Relaxed structures: ZrV2N3

In ZrV2N3, every V atom was replaced by Ti, Ta or W. Each began in the structure of ZrV2N3, and the atoms and the lattice relaxed within its symmetry.

ZrTi2N3 (P-3m1), held on the lattice of ZrV2N3, relaxed in PBEsol (Quantum ESPRESSO):
{"group": "P-3m1", "cell": {"a": 3.012, "c": 7.274}, "sites": [["N", "1b", 0, 0, 0.5], ["N", "2d", "1/3", "2/3", 0.8151], ["Ti", "2d", "1/3", "2/3", 0.3418], ["Zr", "1a", 0, 0, 0]]}
